Relaxed structures: TaNb2WO8

Films of TaNb2WO8 with (010) faces were cut to different thicknesses. Each has the bulk's composition, and bare surfaces. Indices refer to the conventional cell of the ordered crystal (Cmm2). On the tetragonal axes of the simpler crystal in which Ta and W aren't told apart, (010) is of the type {110}. The in-plane lattice was held at the bulk's, and all atoms relaxed.

The (010) surface of TaNb2WO8 (Cmm2), 3.5 Å film, relaxed in PBEsol:
12
Lattice="5.7065 0 0 0 6.9445 0 0 0 16.0591" pbc="T T F"
O 4.307 3.472 6.749
O 1.381 3.472 6.75
Nb 1.409 0 8.03
Ta 4.314 0 8.03
O 2.888 1.409 8.03
O 5.704 1.467 8.03
Nb 2.833 3.472 8.03
W 5.685 3.472 8.03
O 2.888 5.535 8.03
O 5.704 5.477 8.03
O 1.381 3.472 9.309
O 4.307 3.472 9.31

The (010) surface of TaNb2WO8 (Cmm2), 7.0 Å film, relaxed in PBEsol:
24
Lattice="5.7065 0 0 0 6.9445 0 0 0 19.547" pbc="T T F"
O 4.362 3.472 6.221
O 1.392 3.472 6.544
Nb 3.023 3.472 7.572
W 5.612 3.472 7.717
O 2.873 1.418 7.908
O 5.665 1.42 7.948
O 2.873 5.527 7.908
O 5.665 5.525 7.948
Ta 4.23 0 8.382
Nb 1.456 0 8.455
O 1.36 3.472 9.243
O 4.289 3.472 9.299
O 4.289 0 10.248
O 1.36 0 10.304
Nb 1.456 3.472 11.092
Ta 4.23 3.472 11.165
O 2.873 2.054 11.639
O 5.665 2.053 11.599
O 2.873 4.89 11.639
O 5.665 4.892 11.599
W 5.612 0 11.83
Nb 3.023 0 11.975
O 1.392 0 13.003
O 4.362 0 13.326

The (010) surface of TaNb2WO8 (Cmm2), 10.5 Å film, relaxed in PBEsol:
36
Lattice="5.7065 0 0 0 6.9445 0 0 0 23.0349" pbc="T T F"
O 1.467 3.472 6.663
O 4.326 3.472 6.674
O 2.813 1.385 7.879
O 5.625 1.508 7.915
W 0.086 3.472 7.908
O 5.625 5.436 7.915
O 2.813 5.559 7.879
Nb 2.928 3.472 7.987
Ta 4.335 0 8.094
Nb 1.339 0 8.251
O 1.395 3.472 9.429
O 4.374 3.472 9.448
O 4.281 0 9.955
O 1.349 0 10.127
Nb 2.97 0 11.517
W 5.52 0 11.517
O 0.013 1.962 11.517
O 2.91 2.034 11.517
Nb 1.4 3.472 11.517
Ta 4.325 3.472 11.517
O 2.91 4.91 11.517
O 0.013 4.983 11.517
O 1.349 0 12.907
O 4.281 0 13.08
O 1.395 3.472 13.605
O 4.374 3.472 13.587
Nb 1.339 0 14.784
Ta 4.335 0 14.94
Nb 2.928 3.472 15.048
O 5.625 1.508 15.12
W 0.086 3.472 15.127
O 5.625 5.436 15.12
O 2.813 1.385 15.155
O 2.813 5.559 15.155
O 1.467 3.472 16.372
O 4.326 3.472 16.361
